Relaxed structures: In3P2As

Films of In3P2As with (010) faces were cut to different thicknesses. Each has the bulk's composition, and bare surfaces. Indices refer to the conventional cell of the ordered crystal (Cc). On the cubic axes of the simpler crystal in which P and As aren't told apart, (010) is of the type {110}. The in-plane lattice was held at the bulk's, and all atoms relaxed.

In3P2As (Cc), relaxed in r2SCAN (VASP):
{"group": "Cc", "cell": {"a": 7.313, "b": 12.669, "c": 7.311, "beta": 109.44}, "sites": [["As", "4a", 0.1172, 0.4158, 0.372], ["In", "4a", 0.4873, 0.0877, 0.491], ["In", "4a", 0.4894, 0.2541, 0.9988], ["In", "4a", 0.4994, 0.417, 0.4996], ["P", "4a", 0.1168, 0.083, 0.3714], ["P", "4a", 0.1173, 0.2483, 0.8711]]}

The (010) surface of In3P2As (Cc), 6.3 Å film, relaxed in r2SCAN (VASP):
12
Lattice="7.311 -0.0003 0 -2.434 6.8959 0 0 0 17.2149" pbc="T T F"
As 4.902 4.232 6.195
P 2.428 0.809 6.331
In 2.578 3.262 6.869
In -2.27 6.748 6.869
In 3.468 0.073 8.603
P 5.922 0.924 8.608
In 5.907 3.521 8.612
P 1.05 4.372 8.607
In 2.603 3.299 10.346
In -2.295 6.71 10.346
P 4.866 4.257 10.884
As 2.463 0.785 11.02

The (010) surface of In3P2As (Cc), 6.3 Å film, relaxed in PBEsol (Quantum ESPRESSO):
12
Lattice="7.2754 0 0 -2.4218 6.8628 0 0 0 17.2149" pbc="T T F"
As 4.885 4.207 6.194
P 2.425 0.8 6.328
In 2.567 3.244 6.892
In -2.254 6.714 6.892
In 3.438 0.082 8.603
P 5.884 0.926 8.607
In 5.865 3.513 8.611
P 1.035 4.357 8.607
In 2.595 3.283 10.323
In -2.281 6.675 10.323
P 4.851 4.231 10.887
As 2.458 0.776 11.021

The (010) surface of In3P2As (Cc), 12.6 Å film, relaxed in r2SCAN (VASP):
24
Lattice="7.311 -0.0003 0 -2.434 6.8959 0 0 0 23.5245" pbc="T T F"
As 4.942 4.199 6.206
P 2.47 0.784 6.271
In 2.664 3.19 6.979
In -2.167 6.687 6.957
In 1.17 6.874 8.427
In 6.011 3.444 8.528
P 6.002 0.87 8.609
P 1.124 4.315 8.642
As 2.371 0.854 10.633
P 4.796 4.304 10.658
In 4.762 6.87 10.716
In 2.354 3.496 10.768
In 6.009 3.496 12.756
In 1.107 6.87 12.809
As 6.026 0.854 12.892
P 1.14 4.304 12.866
P 2.346 0.87 14.915
P 4.78 4.315 14.883
In 2.356 3.444 14.997
In 4.825 6.874 15.097
In -0.991 3.19 16.545
In 1.488 6.687 16.567
P 6.126 0.784 17.253
As 1.287 4.199 17.318

The (010) surface of In3P2As (Cc), 12.6 Å film, relaxed in PBEsol (Quantum ESPRESSO):
24
Lattice="7.2754 0 0 -2.4218 6.8628 0 0 0 23.5245" pbc="T T F"
As 4.923 4.174 6.222
P 2.463 0.778 6.281
In 2.656 3.168 7.025
In -2.149 6.651 7
In 1.163 6.843 8.433
In 5.978 3.431 8.544
P 5.968 0.87 8.629
P 1.113 4.298 8.663
As 2.359 0.852 10.63
P 4.771 4.285 10.66
In 4.736 6.837 10.722
In 2.341 3.484 10.775
In 5.979 3.484 12.749
In 1.098 6.837 12.803
As 5.997 0.852 12.894
P 1.133 4.285 12.864
P 2.33 0.87 14.896
P 4.751 4.298 14.861
In 2.34 3.431 14.98
In 4.801 6.843 15.091
In -0.982 3.168 16.5
In 1.489 6.651 16.524
P 6.101 0.778 17.244
As 1.285 4.174 17.302

The (010) surface of In3P2As (Cc), 18.9 Å film, relaxed in r2SCAN (VASP):
36
Lattice="7.311 -0.0003 0 -2.434 6.8959 0 0 0 29.834" pbc="T T F"
As 4.973 4.177 6.195
P 2.5 0.762 6.269
In -2.143 6.667 6.94
In 2.691 3.171 6.957
In 1.19 6.86 8.435
In 6.035 3.427 8.522
P 6.026 0.853 8.59
P 1.148 4.298 8.613
As 2.402 0.832 10.65
In 2.385 3.475 10.724
P 4.827 4.283 10.657
In 4.795 6.847 10.683
As 6.031 0.85 12.837
In 6.035 3.484 12.776
P 1.157 4.294 12.807
In 1.126 6.851 12.851
P 2.379 0.844 14.947
In 2.409 3.409 14.859
P 4.818 4.292 14.887
In 4.847 6.857 14.975
P 6.029 0.846 17.027
In 5.998 3.403 16.983
As 1.159 4.298 16.997
In 3.596 0.037 17.058
In 7.258 0.027 19.11
P 2.388 0.835 19.177
In 2.356 3.399 19.151
As 4.841 4.28 19.184
P 6.021 0.85 21.221
P 1.153 4.301 21.244
In 1.163 6.875 21.312
In 6.062 3.412 21.399
In 2.73 3.219 22.894
In -2.181 6.619 22.877
As 2.534 0.73 23.639
P 4.938 4.209 23.565

The (010) surface of In3P2As (Cc), 18.9 Å film, relaxed in PBEsol (Quantum ESPRESSO):
36
Lattice="7.2754 0 0 -2.4218 6.8628 0 0 0 29.834" pbc="T T F"
As 4.956 4.153 6.224
P 2.494 0.755 6.29
In 2.684 3.15 7.012
In -2.123 6.632 6.994
In 1.183 6.829 8.455
P 5.992 0.853 8.62
In 6.001 3.414 8.553
P 1.138 4.281 8.645
As 2.392 0.828 10.664
In 2.372 3.462 10.743
P 4.802 4.263 10.675
In 4.769 6.813 10.699
As 6.001 0.847 12.849
In 6.004 3.472 12.784
P 1.149 4.274 12.817
In 1.117 6.817 12.862
P 2.366 0.84 14.948
In 2.398 3.391 14.855
P 4.793 4.272 14.886
In 4.824 6.823 14.979
In 3.577 0.041 17.05
P 5.998 0.842 17.017
In 5.965 3.386 16.972
As 1.152 4.279 16.986
In 7.221 0.031 19.092
In 2.342 3.382 19.135
P 2.375 0.831 19.159
As 4.818 4.26 19.17
P 5.986 0.85 21.189
P 1.144 4.284 21.214
In 1.153 6.845 21.281
In 6.031 3.398 21.379
In 2.725 3.201 22.84
In -2.164 6.582 22.822
P 4.921 4.186 23.544
As 2.529 0.721 23.61
